Relaxed structures: PbVO3

In PbVO3, one O atom in 18 (1-fold site) was replaced by H or N. All runs used one cell of 30 atoms, in which the atoms and the lattice relaxed.

PbVO3 (P4mm), spin-polarized, relaxed in PBEsol (VASP):
{"group": "P4mm", "cell": {"a": 3.772, "c": 4.664}, "sites": [["O", "1a", 0, 0, 0.2135], ["O", "2c", 0, 0.5, 0.6902], ["Pb", "1b", 0.5, 0.5, 0.0084], ["V", "1a", 0, 0, 0.5692]]}

H substituting for O (1-fold site) in PbVO3 (P4mm), 1 in 18, spin-polarized, relaxed in PBEsol (VASP):
{"group": "Fmm2", "cell": {"a": 7.641, "b": 22.996, "c": 8.595}, "sites": [["H", "4a", 0, 0, 0.4467], ["O", "4a", 0, 0, 0.9079], ["O", "8c", 0, 0.0823, 0.1694], ["O", "8c", 0, 0.0852, 0.675], ["O", "8c", 0, 0.1655, 0.4285], ["O", "8c", 0, 0.1666, 0.9285], ["O", "8c", 0, 0.2495, 0.1766], ["O", "8d", 0.2407, 0, 0.1713], ["O", "16e", 0.2492, 0.1662, 0.1772], ["Pb", "8b", 0.25, 0.25, 0.3486], ["Pb", "16e", 0.2425, 0.0827, 0.3504], ["V", "4a", 0, 0, 0.1068], ["V", "4a", 0, 0, 0.6552], ["V", "8c", 0, 0.1661, 0.6239], ["V", "8c", 0, 0.1666, 0.1223]]}

N substituting for O (1-fold site) in PbVO3 (P4mm), 1 in 18, spin-polarized, relaxed in PBEsol (VASP):
{"group": "Fmm2", "cell": {"a": 7.536, "b": 22.602, "c": 9.211}, "sites": [["N", "4a", 0, 0, 0.2292], ["O", "4a", 0, 0, 0.7266], ["O", "8c", 0, 0.0831, 0.9934], ["O", "8c", 0, 0.0835, 0.489], ["O", "8c", 0, 0.1657, 0.2288], ["O", "8c", 0, 0.1667, 0.7274], ["O", "8c", 0, 0.2498, 0.9881], ["O", "8d", 0.2496, 0, 0.992], ["O", "16e", 0.2498, 0.1665, 0.9888], ["Pb", "8b", 0.25, 0.25, 0.3271], ["Pb", "16e", 0.2475, 0.0817, 0.3238], ["V", "4a", 0, 0, 0.0504], ["V", "4a", 0, 0, 0.5461], ["V", "8c", 0, 0.1658, 0.0482], ["V", "8c", 0, 0.1665, 0.5474]]}
